Magnetic moments of LaMn3F15 (R3m)

The starting structure is that of PrZr3F15 (R3m), with Zr replaced by Mn, and Pr replaced by La.

VASP relaxed the atoms and the lattice in PBE+U, with PBE PAW potentials (F, Mn_pv, La), a 520 eV cutoff, Gaussian smearing of 0.05 eV, U = 3.9 eV on Mn d and 5×5×5 k-points along the computed cell's own vectors. r2SCAN was run once at that geometry, with no U, from the same starting spins. The spins are collinear and spin–orbit coupling is left out, so no moment has an orbital part. An atom's moment is the part within a sphere round it, so the atoms' moments needn't add up to the cell's. In a test, such moments on V to Ni lay typically 0.2 to 0.4 μB from measured ordered moments. In a test, a search of spin orders like the one below ended with antiparallel spins for three in four known antiferromagnets, and with parallel ones for seven in eight ferromagnets.

Computing times, on virtual CPUs of a shared Intel Xeon server
Method | k-points | Work | Runs | Total CPU time
PBE+U (VASP) | 5×5×5 | 1 cell of 19 atoms, relaxed | 5 | 5.9 h
r2SCAN (VASP) | 5×5×5 | 1 cell of 19 atoms, fixed geometry | 1 | 4.6 h
A total includes any relaxation, mostly from another method's geometry, and further runs for band edges, spin states, other properties or references, whose cells and meshes can differ.

A machine-learned potential finds that the relaxed structure, once disturbed, distorts and gains about 108 meV per atom or more. The PBE+U formation energy is against the pure elements, each relaxed by the same method but with no U on Mn. It includes the fitted corrections of Wang et al. (2021) that the Materials Project uses: −0.462 eV for each F and −1.668 eV for each Mn. In a test on known compounds, such values lay typically 0.05 eV per atom from measured enthalpies, and over 0.18 in one case of ten. It doesn't show whether the crystal is stable against other compounds.

The crystal is trigonal (R3m). Its 19-atom cell in JSON:
{"lattice_angstrom": [[6.385, 3.6864, 1.9158], [-6.385, 3.6864, 1.9158], [0.0, -7.3728, 1.9158]], "species": ["F", "F", "F", "F", "F", "F", "F", "F", "F", "F", "F", "F", "F", "F", "F", "Mn", "Mn", "Mn", "La"], "fractional": [[0.9362, 0.1291, 0.5519], [0.1291, 0.5519, 0.9362], [0.5519, 0.9362, 0.1291], [0.5519, 0.1291, 0.9362], [0.6234, 0.2461, 0.6234], [0.6234, 0.6234, 0.2461], [0.2461, 0.6234, 0.6234], [0.1273, 0.3446, 0.1273], [0.1273, 0.1273, 0.3446], [0.3446, 0.1273, 0.1273], [0.6754, 0.9398, 0.6754], [0.6754, 0.6754, 0.9398], [0.9398, 0.6754, 0.6754], [0.9362, 0.5519, 0.1291], [0.1291, 0.9362, 0.5519], [0.3044, 0.8776, 0.8776], [0.8776, 0.8776, 0.3044], [0.8776, 0.3044, 0.8776], [0.5105, 0.5105, 0.5105]]}

Spin moments in μB, in the same order of atoms:
PBE+U: −0.04 0.02 −0.02 −0.04 −0.01 0.01 0.01 0.00 0.00 0.00 0.00 0.00 0.00 0.02 −0.02 3.00 3.00 −3.00 0.00
r2SCAN: 0.01 −0.02 0.02 0.01 −0.04 0.04 0.04 −0.02 0.02 0.02 −0.03 0.03 0.03 −0.02 0.02 2.80 2.80 −2.80 0.00

Net spin moment of the 19-atom cell: PBE+U gives 3.00 μB, r2SCAN gives 3.00 μB
Formation energy: PBE+U gives −2.778 eV/atom
Volume: PBE+U gives 14.24 Å³ per atom

In PBE+U the state given has antiparallel spins that don't cancel, and a gap at the computed k-points. Its spins started with sizes of 5 μB on Mn. The crystal was first relaxed from a start with parallel spins, and one other pattern of signs was then tried at that geometry. That lay 2 meV per atom of Mn below the first state, so it was relaxed in its turn and is the one given. The first had parallel spins, with a net moment of 9.00 μB for this cell. So small a difference leaves the true order open. The relaxation kept the symmetry of the atoms and their starting spins. Any distortions of under 0.02 Å were then averaged out.